Relaxed structures: Cd

In pure Cd, every Cd atom was replaced by Zn or Os. Each began in the structure of Cd, and the atoms and the lattice relaxed within its symmetry.

Cd (P63/mmc), relaxed in r2SCAN+rVV10 (VASP):
{"group": "P6_3/mmc", "cell": {"a": 2.95, "c": 5.701}, "sites": [["Cd", "2c", "1/3", "2/3", 0.25]]}

Zn (P63/mmc), relaxed in PBEsol (VASP):
{"group": "P6_3/mmc", "cell": {"a": 2.584, "c": 4.971}, "sites": [["Zn", "2c", "1/3", "2/3", 0.25]]}

Os (P63/mmc), relaxed in r2SCAN+rVV10 (VASP):
{"group": "P6_3/mmc", "cell": {"a": 2.736, "c": 4.318}, "sites": [["Os", "2c", "1/3", "2/3", 0.25]]}
